TaMo3S7Se (Cm)

The starting structure is that of MoS2 (P6_3/mmc), with 1/4 of the Mo replaced by Ta and 1/8 of the S replaced by Se in one ordered arrangement.

How was it computed?
r2SCAN+D3(BJ): meta-GGA DFT (our DFT code), gave the structure
HSE06+D3(BJ): hybrid DFT (our DFT code), at the r2SCAN+D3(BJ) geometry
rVV10: plane-wave DFT (our DFT code), relaxed for itself

Computing times, on virtual CPUs of a shared AMD EPYC server
Method | k-points | One run
r2SCAN+D3(BJ) (our DFT code) | 9×6×9 | 3.7 min on 4 CPUs
r2SCAN+D3(BJ) (VASP) | 9×6×9 | not given
rVV10 (our DFT code) | 9×6×9 | 3.5 min on 2 CPUs
r2SCAN+SOC (our DFT code) | 9×6×9 | 2.6 min on 6 CPUs
HSE06+D3(BJ) (our DFT code) | 9×6×9 | 1.9 min on 16 CPUs
PBEsol+DMFT (w2dynamics) | 12×6×12 | not given
One run is the wall time to compute the 12-atom cell from scratch, at fixed geometry with those k-points, plus any analysis of its bands, orbitals and charges, which differs between methods. DMFT's k-points and times are for primitive cells, which can have fewer atoms, and one run covers its bands and all the iterations of its loop.

The formation energy's elemental references include the S8 molecule. HSE06+D3(BJ) tends to make a metal's bands too wide and its moments too large, so a GGA is often nearer to measurement. The density of states is a broadened average over interpolated bands, and can be 20% or more from the value at the Fermi level itself.

Where are the atoms?
The crystal is monoclinic (Cm). Its primitive cell in POSCAR format:
TaMo3S7Se
1.0
0 3.2292 0
-1.132 0 5.4809
12.6237 -1.6146 -0.2475
S Se Mo Ta
7 1 3 1
Direct
0.1865 0.8572 0.3731
0.8149 0.1483 0.6298
0.0617 0.7323 0.1234
0.9396 0.2722 0.8792
0.6876 0.351 0.3751
0.5606 0.2246 0.1213
0.4384 0.772 0.8767
0.3084 0.6417 0.6169
0.3771 0.0465 0.7541
0.6241 0.9592 0.2481
0.8771 0.5407 0.7543
0.1241 0.4545 0.2481

What does the calculation predict?
Formation energy (eV/atom): r2SCAN+D3(BJ) gives −1.076, rVV10 gives −0.965
Volume per atom (Å³): r2SCAN+D3(BJ) gives 18.54, rVV10 gives 19.22
Density of states within 0.4 eV of E_F (states/eV per atom): r2SCAN+D3(BJ) gives 0.26, HSE06+D3(BJ) gives 0.19, rVV10 gives 0.30

It has no band gap in r2SCAN+D3(BJ), and the states at the Fermi level are mainly Mo d, Ta d and S p. It has none in HSE06+D3(BJ) either. The tight-binding model GFN1-xTB disagrees on the density of states within 0.4 eV of E_F, giving 0.43 states/eV per atom. Dynamical mean-field theory (PBEsol+DMFT in w2dynamics; U = 3.2 eV and J = 0.53 eV on Mo d; a static U of 3 eV on S p and 3 eV on Se p) describes the paramagnet at 600 K. Such results depend on U and J, and some true Mott insulators stay metals. The paramagnet is a Fermi liquid. It has a mass enhancement of 1.0 and no large unscreened d moment.